Relaxed structures: Ge4Si

One point defect at a time was put into Ge4Si: Si vacancy; Ge vacancy (site 3 of 5); Ge interstitial. The perfect cell has 30 atoms. Its lattice was held, and the atoms relaxed.

Ge4Si (Imm2), relaxed in r2SCAN (our DFT code):
{"group": "Imm2", "cell": {"a": 3.98, "b": 19.874, "c": 5.615}, "sites": [["Ge", "2a", 0, 0, 0.0035], ["Ge", "2b", 0, 0.5, 0.2508], ["Ge", "4d", 0, 0.1017, 0.2504], ["Ge", "4d", 0, 0.202, 0.9936], ["Ge", "4d", 0, 0.398, 0.0041], ["Si", "4d", 0, 0.2991, 0.2497]]}

Ge4Si (Imm2), relaxed in PBEsol (GPAW):
{"group": "Imm2", "cell": {"a": 3.99, "b": 19.913, "c": 5.624}, "sites": [["Ge", "2a", 0, 0, 0.9963], ["Ge", "2b", 0, 0.5, 0.7491], ["Ge", "4d", 0, 0.1018, 0.7495], ["Ge", "4d", 0, 0.202, 0.0067], ["Ge", "4d", 0, 0.398, 0.9959], ["Si", "4d", 0, 0.2991, 0.7502]]}

A neutral Si vacancy in Ge4Si (Imm2), 30-atom cell, relaxed in r2SCAN (our DFT code):
29
Lattice="-3.9797 0 -5.6146 -7.9594 0 5.6146 -1.9899 9.9368 -2.8073" pbc="T T T"
Ge -5.695 7.955 -6.901
Ge -7.901 7.975 -5.673
Ge -3.97 0.002 -5.593
Ge -3.995 6.422 -4.399
Ge -3.97 2.115 -4.278
Ge -3.937 9.628 -4.342
Si -7.97 6.044 -4.249
Ge -9.978 6.037 -2.867
Ge -5.982 6.032 -2.902
Ge -1.984 1.955 -2.786
Ge -5.964 2.084 -2.828
Si -1.999 4.039 -1.486
Si -9.955 4.07 -1.483
Si -5.957 4.07 -1.476
Ge -5.956 0.037 -1.442
Ge -6.004 7.992 -1.435
Ge -10.167 7.987 -1.336
Ge -3.938 0.032 -0.061
Ge -7.969 4.092 -0.097
Ge -3.98 4.097 -0.08
Ge -11.939 4.201 -0.082
Ge -7.974 0.026 -0.002
Ge -8.055 7.984 -0.019
Ge -7.974 2.076 1.337
Ge -3.962 2.077 1.328
Si -7.969 6.015 1.357
Ge -9.948 6.044 2.737
Ge -5.977 2.08 2.768
Ge -5.978 0.068 4.18

A neutral Si vacancy in Ge4Si (Imm2), 30-atom cell, relaxed in PBEsol (GPAW):
29
Lattice="-3.9901 0 -5.6235 -7.9802 0 5.6235 -1.9951 9.9566 -2.8118" pbc="T T T"
Ge -5.998 9.915 -8.406
Ge -5.591 7.974 -6.815
Ge -7.899 7.989 -5.718
Ge -3.987 6.534 -4.473
Ge -3.94 9.559 -4.416
Ge -3.99 2.11 -4.309
Si -7.998 6.074 -4.253
Ge -5.969 6.051 -2.94
Ge -2.001 1.936 -2.795
Ge -5.98 2.079 -2.829
Ge -10.001 6.087 -2.845
Ge -9.989 9.942 -2.782
Si -9.986 4.085 -1.485
Si -5.975 4.088 -1.488
Si -2.012 4.058 -1.51
Ge -5.984 0.015 -1.441
Ge -6.019 8.004 -1.441
Ge -10.302 7.996 -1.226
Ge -3.926 0.021 -0.09
Ge -7.987 4.112 -0.094
Ge -3.991 4.113 -0.08
Ge -11.983 4.233 -0.083
Ge -8.081 7.999 -0.042
Ge -8 2.075 1.336
Ge -3.973 2.072 1.32
Si -7.99 6.042 1.375
Ge -5.989 2.074 2.776
Ge -9.989 6.104 2.754
Ge -5.996 0.052 4.203

A neutral Ge vacancy (site 3 of 5) in Ge4Si (Imm2), 30-atom cell, relaxed in r2SCAN (our DFT code):
29
Lattice="-3.9797 0 -5.6146 -7.9594 0 5.6146 -1.9899 9.9368 -2.8073" pbc="T T T"
Ge -5.908 9.817 -8.243
Ge -5.729 7.737 -6.767
Ge -7.949 7.898 -5.623
Si -4.032 6.68 -4.71
Ge -3.965 2.085 -4.231
Si -7.975 5.976 -4.201
Ge -3.908 9.539 -4.189
Ge -11.929 9.877 -4.153
Ge -7.971 9.891 -4.18
Ge -5.887 6.019 -2.99
Ge -2.121 6.026 -2.962
Ge -5.962 2.017 -2.767
Ge -9.956 5.941 -2.79
Ge -5.943 9.908 -2.796
Ge -1.979 1.868 -2.71
Ge -9.963 9.825 -2.676
Si -2.03 4.018 -1.505
Si -5.943 4.051 -1.485
Si -9.953 3.983 -1.406
Ge -5.997 7.904 -1.414
Ge -10.154 7.808 -1.162
Ge -3.983 4.039 -0.051
Ge -11.969 4.241 -0.057
Ge -7.937 4.022 -0.047
Ge -7.998 7.869 0.03
Ge -7.965 1.986 1.404
Ge -3.975 2.02 1.384
Si -7.966 5.929 1.438
Ge -5.968 1.979 2.866

A neutral Ge vacancy (site 3 of 5) in Ge4Si (Imm2), 30-atom cell, relaxed in PBEsol (GPAW):
29
Lattice="-3.9901 0 -5.6235 -7.9802 0 5.6235 -1.9951 9.9566 -2.8118" pbc="T T T"
Ge -5.939 9.825 -8.257
Ge -5.701 7.752 -6.763
Ge -4.026 4.276 -5.66
Ge -7.955 7.909 -5.645
Si -4.025 6.764 -4.765
Ge -3.978 2.094 -4.244
Si -7.988 5.991 -4.197
Ge -3.915 9.52 -4.232
Ge -11.964 9.889 -4.156
Ge -7.998 9.899 -4.177
Ge -5.864 6.021 -3.023
Ge -2.152 6.05 -2.975
Ge -5.976 2.012 -2.764
Ge -9.982 5.963 -2.781
Ge -5.944 9.922 -2.809
Ge -1.99 1.863 -2.71
Ge -9.995 9.83 -2.664
Si -2.033 4.036 -1.511
Si -5.958 4.066 -1.491
Si -9.984 3.991 -1.399
Ge -6.011 7.905 -1.423
Ge -10.235 7.82 -1.121
Ge -7.956 4.033 -0.049
Ge -3.994 4.053 -0.05
Ge -8.029 7.877 0.024
Ge -7.99 1.993 1.407
Ge -3.982 2.023 1.385
Si -7.992 5.939 1.453
Ge -5.985 1.979 2.871

A neutral Ge interstitial in Ge4Si (Imm2), 30-atom cell, relaxed in r2SCAN (our DFT code):
31
Lattice="-3.9797 0 -5.6146 -7.9594 0 5.6146 -1.9899 9.9368 -2.8073" pbc="T T T"
Ge -6.03 7.927 -6.986
Ge -4.042 0.003 -5.562
Ge -4.068 4.002 -5.602
Ge -4.062 7.92 -5.539
Ge -7.989 7.973 -5.545
Ge -4.044 2.011 -4.173
Si -4.024 5.944 -4.2
Si -8.053 5.959 -4.18
Ge -6.004 5.925 -2.859
Ge -2.121 5.922 -2.757
Ge -6.02 1.998 -2.75
Ge -2.064 2.027 -2.746
Ge -9.971 5.906 -2.677
Ge -10.023 9.917 -2.723
Ge -2.048 0.013 -1.367
Si -6.063 3.968 -1.381
Si -2.056 3.983 -1.365
Ge -6.046 8.014 -1.423
Ge -10.004 0.027 -1.334
Ge -6.053 0.034 -1.325
Si -10.052 3.946 -1.319
Ge -10.038 7.93 -1.321
Si -5.867 5.929 -0.086
Ge -4.037 0.098 0.023
Ge -8.07 3.901 0.003
Ge -4.002 3.957 0.015
Ge -8.044 7.967 0.071
Ge -8.032 1.964 1.477
Ge -4.054 2.02 1.502
Ge -8.015 5.914 1.476
Ge -6.052 2.025 2.889

A neutral Ge interstitial in Ge4Si (Imm2), 30-atom cell, relaxed in PBEsol (GPAW):
31
Lattice="-3.9901 0 -5.6235 -7.9802 0 5.6235 -1.9951 9.9566 -2.8118" pbc="T T T"
Ge -6.052 9.954 -8.384
Ge -6.05 7.945 -6.986
Ge -4.065 4.009 -5.622
Ge -4.064 7.931 -5.558
Ge -8.028 7.979 -5.554
Ge -4.048 2.016 -4.19
Si -8.047 5.961 -4.174
Si -4.034 5.951 -4.217
Ge -6.029 1.99 -2.76
Ge -2.066 2.034 -2.758
Ge -6.004 5.939 -2.845
Ge -9.998 5.913 -2.707
Ge -2.165 5.931 -2.732
Ge -10.055 9.94 -2.717
Ge -2.042 0.011 -1.386
Si -6.05 3.959 -1.385
Si -2.058 3.981 -1.36
Ge -6.046 8.058 -1.445
Ge -10.03 0.019 -1.332
Ge -6.084 0.026 -1.326
Si -10.061 3.958 -1.332
Ge -10.052 7.936 -1.334
Si -5.967 5.968 -0.051
Ge -4.045 0.123 0
Ge -8.069 3.922 -0.002
Ge -4.021 3.967 0.018
Ge -8.051 7.975 0.066
Ge -8.043 1.979 1.482
Ge -4.062 2.027 1.51
Ge -8.083 5.926 1.507
Ge -6.063 2.022 2.901
